Relaxed structures: TaCu6Al5

In TaCu6Al5, every Ta atom was replaced by Ti, Nb or W. Each began in the structure of TaCu6Al5, and the atoms and the lattice relaxed within its symmetry.

TaCu6Al5 (Cmmm), relaxed in SG4 (VASP) (doubtful: the k-mesh, or the interpolation on it, may be too coarse):
{"group": "Cmmm", "cell": {"a": 4.073, "b": 12.53, "c": 6.283}, "sites": [["Al", "2d", 0, 0, 0.5], ["Al", "4i", 0, 0.3468, 0], ["Al", "4j", 0, 0.3281, 0.5], ["Cu", "4l", 0, 0.5, 0.283], ["Cu", "8n", 0, 0.1748, 0.2399], ["Ta", "2a", 0, 0, 0]]}

TaCu6Al5 (Cmmm), relaxed in r2SCAN+rVV10+SOC (our DFT code) (doubtful: the k-mesh, or the interpolation on it, may be too coarse):
{"group": "Cmmm", "cell": {"a": 4.062, "b": 12.473, "c": 6.281}, "sites": [["Al", "2d", 0, 0, 0.5], ["Al", "4i", 0, 0.3447, 0], ["Al", "4j", 0, 0.3284, 0.5], ["Cu", "4l", 0, 0.5, 0.2816], ["Cu", "8n", 0, 0.1741, 0.2422], ["Ta", "2a", 0, 0, 0]]}

TiCu6Al5 (Cmmm), relaxed in PBEsol (our DFT code) (doubtful: the k-mesh, or the interpolation on it, may be too coarse):
{"group": "Cmmm", "cell": {"a": 4.034, "b": 12.239, "c": 6.373}, "sites": [["Al", "2d", 0, 0, 0.5], ["Al", "4i", 0, 0.3409, 0], ["Al", "4j", 0, 0.3295, 0.5], ["Cu", "4l", 0, 0.5, 0.2722], ["Cu", "8n", 0, 0.1706, 0.2449], ["Ti", "2a", 0, 0, 0]]}

TiCu6Al5 (Cmmm), relaxed in SG4 (VASP) (doubtful: the k-mesh, or the interpolation on it, may be too coarse):
{"group": "Cmmm", "cell": {"a": 4.035, "b": 12.229, "c": 6.403}, "sites": [["Al", "2d", 0, 0, 0.5], ["Al", "4i", 0, 0.3403, 0], ["Al", "4j", 0, 0.3297, 0.5], ["Cu", "4l", 0, 0.5, 0.2714], ["Cu", "8n", 0, 0.1703, 0.2459], ["Ti", "2a", 0, 0, 0]]}

TiCu6Al5 (Cmmm), relaxed in r2SCAN+rVV10+SOC (our DFT code) (doubtful: the k-mesh, or the interpolation on it, may be too coarse):
{"group": "Cmmm", "cell": {"a": 4.036, "b": 12.244, "c": 6.347}, "sites": [["Al", "2d", 0, 0, 0.5], ["Al", "4i", 0, 0.3391, 0], ["Al", "4j", 0, 0.3301, 0.5], ["Cu", "4l", 0, 0.5, 0.2704], ["Cu", "8n", 0, 0.1704, 0.2463], ["Ti", "2a", 0, 0, 0]]}

TiCu6Al5 (Cmmm), relaxed in HSE06 (our DFT code) (doubtful: the k-mesh, or the interpolation on it, may be too coarse):
{"group": "Cmmm", "cell": {"a": 4.085, "b": 12.46, "c": 6.355}, "sites": [["Al", "2d", 0, 0, 0.5], ["Al", "4i", 0, 0.3434, 0], ["Al", "4j", 0, 0.3291, 0.5], ["Cu", "4l", 0, 0.5, 0.274], ["Cu", "8n", 0, 0.1716, 0.2416], ["Ti", "2a", 0, 0, 0]]}

NbCu6Al5 (Cmmm), relaxed in PBEsol (our DFT code) (doubtful: it relaxed to a cell whose proportions differ from the given one's by over 8%):
{"group": "Cmmm", "cell": {"a": 4.087, "b": 12.639, "c": 6.2}, "sites": [["Al", "2d", 0, 0, 0.5], ["Al", "4i", 0, 0.3488, 0], ["Al", "4j", 0, 0.3283, 0.5], ["Cu", "4l", 0, 0.5, 0.2855], ["Cu", "8n", 0, 0.177, 0.2376], ["Nb", "2a", 0, 0, 0]]}

NbCu6Al5 (Cmmm), relaxed in SG4 (VASP) (doubtful: the k-mesh, or the interpolation on it, may be too coarse):
{"group": "Cmmm", "cell": {"a": 4.015, "b": 12.261, "c": 6.508}, "sites": [["Al", "2d", 0, 0, 0.5], ["Al", "4i", 0, 0.3416, 0], ["Al", "4j", 0, 0.3284, 0.5], ["Cu", "4l", 0, 0.5, 0.2794], ["Cu", "8n", 0, 0.1721, 0.2487], ["Nb", "2a", 0, 0, 0]]}

NbCu6Al5 (Cmmm), relaxed in r2SCAN+rVV10+SOC (our DFT code) (doubtful: the k-mesh, or the interpolation on it, may be too coarse):
{"group": "Cmmm", "cell": {"a": 4.007, "b": 12.202, "c": 6.521}, "sites": [["Al", "2d", 0, 0, 0.5], ["Al", "4i", 0, 0.3393, 0], ["Al", "4j", 0, 0.3287, 0.5], ["Cu", "4l", 0, 0.5, 0.2789], ["Cu", "8n", 0, 0.1718, 0.2508], ["Nb", "2a", 0, 0, 0]]}

NbCu6Al5 (Cmmm), relaxed in HSE06 (our DFT code) (doubtful: the k-mesh, or the interpolation on it, may be too coarse):
{"group": "Cmmm", "cell": {"a": 4.023, "b": 12.26, "c": 6.663}, "sites": [["Al", "2d", 0, 0, 0.5], ["Al", "4i", 0, 0.3422, 0], ["Al", "4j", 0, 0.3275, 0.5], ["Cu", "4l", 0, 0.5, 0.2803], ["Cu", "8n", 0, 0.1714, 0.2498], ["Nb", "2a", 0, 0, 0]]}

WCu6Al5 (Cmmm), relaxed in PBEsol (our DFT code) (doubtful: the k-mesh, or the interpolation on it, may be too coarse):
{"group": "Cmmm", "cell": {"a": 4.062, "b": 12.7, "c": 6.099}, "sites": [["Al", "2d", 0, 0, 0.5], ["Al", "4i", 0, 0.3558, 0], ["Al", "4j", 0, 0.3269, 0.5], ["Cu", "4l", 0, 0.5, 0.2891], ["Cu", "8n", 0, 0.1789, 0.2305], ["W", "2a", 0, 0, 0]]}

WCu6Al5 (Cmmm), relaxed in SG4 (VASP) (doubtful: the k-mesh, or the interpolation on it, may be too coarse):
{"group": "Cmmm", "cell": {"a": 4.063, "b": 12.676, "c": 6.13}, "sites": [["Al", "2d", 0, 0, 0.5], ["Al", "4i", 0, 0.3553, 0], ["Al", "4j", 0, 0.3269, 0.5], ["Cu", "4l", 0, 0.5, 0.2885], ["Cu", "8n", 0, 0.1781, 0.2317], ["W", "2a", 0, 0, 0]]}

WCu6Al5 (Cmmm), relaxed in r2SCAN+rVV10+SOC (our DFT code) (doubtful: the k-mesh, or the interpolation on it, may be too coarse):
{"group": "Cmmm", "cell": {"a": 4.05, "b": 12.609, "c": 6.139}, "sites": [["Al", "2d", 0, 0, 0.5], ["Al", "4i", 0, 0.3539, 0], ["Al", "4j", 0, 0.3271, 0.5], ["Cu", "4l", 0, 0.5, 0.2879], ["Cu", "8n", 0, 0.1776, 0.2337], ["W", "2a", 0, 0, 0]]}

WCu6Al5 (Cmmm), relaxed in HSE06 (our DFT code) (doubtful: the k-mesh, or the interpolation on it, may be too coarse):
{"group": "Cmmm", "cell": {"a": 4.048, "b": 12.651, "c": 6.311}, "sites": [["Al", "2d", 0, 0, 0.5], ["Al", "4i", 0, 0.3577, 0], ["Al", "4j", 0, 0.3253, 0.5], ["Cu", "4l", 0, 0.5, 0.2901], ["Cu", "8n", 0, 0.1765, 0.2336], ["W", "2a", 0, 0, 0]]}
